TiMnAg6 (P4/mmm)

This crystal was built from TiMnPd6 (P4/mmm) by replacing Pd by Ag.

VASP relaxed the cell in r2SCAN, with PBE PAW potentials (Ti_sv, Mn_pv, Ag), a 500 eV cutoff, Gaussian smearing of 0.1 eV. A copy was also relaxed with PBEsol (VASP), the machine-learned potential MACE-MPA-0 and BEEF-vdW (VASP).

Computing times, on virtual CPUs of a shared AMD EPYC server
Method | k-points | One run
r2SCAN (VASP) | 10×10×5 | not given
PBEsol (VASP) | 10×10×5 | not given
BEEF-vdW (VASP) | 10×10×5 | not given
MACE-MPA-0 | n/a | under 1 s on 1 CPU
PBEsol+DMFT (w2dynamics) | 8×8×4 | 17 min on 8 CPUs
One run is the wall time to compute the 8-atom cell from scratch, at fixed geometry with those k-points, plus any analysis of its bands, orbitals and charges, which differs between methods. DMFT's k-points and times are for primitive cells, which can have fewer atoms, and one run covers its bands and all the iterations of its loop.

The formation energy's elemental references include antiferromagnetic fcc Mn. BEEF-vdW is a GGA with nonlocal correlation for dispersion forces, fitted with surface chemistry in mind. The density of states is a broadened average over interpolated bands, and can be 20% or more from the value at the Fermi level itself. The spins were started parallel, and another order may lie lower.

{"space_group": "P4/mmm (No. 123)", "abc_angstrom": [4.104, 4.104, 8.236], "angles": [90, 90, 90], "sites": [["Ti", "1a", 0, 0, 0], ["Mn", "1b", 0, 0, 0.5], ["Ag", "1c", 0.5, 0.5, 0], ["Ag", "1d", 0.5, 0.5, 0.5], ["Ag", "4i", 0, 0.5, 0.2519]]}

Property | r2SCAN | PBEsol | MACE-MPA-0 | BEEF-vdW
Formation energy (eV/atom) | 0.119 | 0.206 | 0.185 | 0.190
Spin moment per atom (μB) | 0.84 | 0.77 | n/a | 0.84
Volume per atom (Å³) | 17.34 | 16.61 | 17.67 | 18.42
Bulk modulus (GPa) | n/a | n/a | 85 | n/a
Density of states at E_F (states/eV per atom) | 0.63 | 0.81 | n/a | 0.83

It has no band gap in r2SCAN, and the states at the Fermi level are mainly Ti d and Ag d. Dynamical mean-field theory (PBEsol+DMFT in w2dynamics; U = 6 eV and J = 0.76 eV on Mn d; U = 3.7 eV and J = 0.57 eV on Ti d) describes the paramagnet at 600 K. Such results depend on U and J. The paramagnet is a metal whose carriers scatter strongly off the large moments of Mn, so no mass enhancement is given. It has unscreened d moments of up to 3.8 μB.

At 0 K, MACE-MPA-0 finds no imaginary vibration in a supercell of 32 atoms. In r2SCAN it is unstable against its elements.